Relaxed structures: SiCO4

In SiCO4, every Si atom was replaced by Ge or Sn. Each began in the structure of SiCO4, and the atoms and the lattice relaxed within its symmetry.

GeCO4 (C2), held on the lattice of SiCO4, relaxed in PBE (VASP):
{"group": "C2", "cell": {"a": 9.033, "b": 5.267, "c": 7.091, "beta": 93.8}, "sites": [["C", "4c", 0.1293, 0.5244, 0.0097], ["Ge", "4c", 0.1635, 0.5441, 0.4288], ["O", "2a", 0, 0.3768, 0], ["O", "2b", 0, 0.4012, 0.5], ["O", "4c", 0.1756, 0.6027, 0.1798], ["O", "4c", 0.1799, 0.858, 0.5109], ["O", "4c", 0.1905, 0.5819, 0.8689]]}
